Orthorhombic Tl2ClI from first principles

This crystal was modelled from In2ClI (Amm2; itself made from InI by substitution) by replacing In by Tl.

VASP relaxed the cell in rev-vdW-DF2, with PBE PAW potentials (Cl, I, Tl_d), a 520 eV cutoff, Gaussian smearing of 0.1 eV. That geometry also served for the hybrid HSE06@PBE (GPAW), r2SCAN (GPAW) and revPBE (GPAW).

Computing times, on virtual CPUs of a shared server
Method | k-points | One run
rev-vdW-DF2 (VASP) | 8×8×8 | not given
revPBE (GPAW) | 8×8×8 | 4.4 min on 2 CPUs
r2SCAN (GPAW) | 8×8×8 | 7.4 min on 4 CPUs
HSE06@PBE (GPAW) | 4×5×5 | 6.5 min on 2 CPUs
One run is the wall time to compute the 4-atom cell from scratch, at fixed geometry with those k-points, plus any analysis of its bands, orbitals and charges, which differs between methods.

The HSE06@PBE k-mesh misses a band edge, which was reached by a step of 0.13 eV along the rev-vdW-DF2 bands. Spin-orbit coupling is left out of the properties listed below, though the crystal holds I and Tl. The formation energy's elemental references include the I2 molecule.

The crystal is orthorhombic (Amm2). Its primitive cell in extended XYZ format, in Å:
4
Lattice="5.0309 0 0 0 2.2581 6.2475 0 -2.2581 6.2475" pbc="T T T"
Cl 0 0 10.749
Tl 0 0 7.77
Tl 2.515 0 4.887
I 2.515 0 1.584

Property | Method and value
Band gap (eV) | rev-vdW-DF2 gives 1.52, HSE06@PBE gives 2.05, r2SCAN gives 1.87, revPBE gives 1.67
Formation energy (eV/atom) | rev-vdW-DF2 gives −0.947
Volume per atom (Å³) | rev-vdW-DF2 gives 35.49

In rev-vdW-DF2 the gap is indirect; the valence edge is mainly I p and Tl s; the conduction edge is mainly Tl p.